Relaxed structures: Hf2Ti2VN5

The amount of C in Hf2Ti2VN5 was varied, by putting it in place of one N atom (next to 4 Hf and 2 Ti) in cells of 20 and 10 atoms. In each cell the atoms and the lattice relaxed.

Hf2Ti2VN5 (I4mm), relaxed in PBEsol (VASP):
{"group": "I4mm", "cell": {"a": 3.056, "c": 21.649}, "sites": [["Hf", "2a", 0, 0, 0.5975], ["Hf", "2a", 0, 0, 0.801], ["N", "2a", 0, 0, 0.0982], ["N", "2a", 0, 0, 0.3019], ["N", "2a", 0, 0, 0.4985], ["N", "2a", 0, 0, 0.6996], ["N", "2a", 0, 0, 0.902], ["Ti", "2a", 0, 0, 0.1999], ["Ti", "2a", 0, 0, 0.4063], ["V", "2a", 0, 0, 0.9952]]}

C substituting for N (next to 4 Hf and 2 Ti) in Hf2Ti2VN5 (I4mm), 10% C, relaxed in PBEsol (VASP):
20
Lattice="-3.0701 3.0701 0 -3.0705 -3.0705 0 -1.5353 -1.5353 10.7997" pbc="T T T"
N -4.606 -1.535 0.047
N -1.535 -1.535 0.039
V -3.071 -3.071 0.083
V -3.07 0 0.098
Ti -1.535 -1.535 2.028
N -3.071 -3.071 2.09
Ti -4.606 -1.535 2.087
N -3.07 0 2.099
Hf -3.071 -3.071 4.29
C -4.606 -1.535 4.296
N -1.535 -1.535 4.276
Hf -3.07 0 4.291
Ti -4.606 -1.535 6.442
N -3.071 -3.071 6.495
Ti -1.535 -1.535 6.495
N -3.07 0 6.492
Hf -3.071 -3.071 8.698
N -4.606 -1.535 8.676
N -1.535 -1.535 8.682
Hf -3.07 0 8.693

C substituting for N (next to 4 Hf and 2 Ti) in Hf2Ti2VN5 (I4mm), 20% C, spin-polarized, relaxed in PBEsol (VASP):
10
Lattice="0 -3.0847 0 -3.0847 0 0 1.5423 -1.5423 -10.7812" pbc="T T T"
N 0 -3.085 -10.732
V -1.542 -1.542 -10.698
Ti 0 -3.085 -8.701
N -1.542 -1.542 -8.704
C 0 -3.085 -6.483
Hf -1.542 -1.542 -6.508
Ti 0 -3.085 -4.345
N -1.542 -1.542 -4.295
N 0 -3.085 -2.13
Hf -1.542 -1.542 -2.091
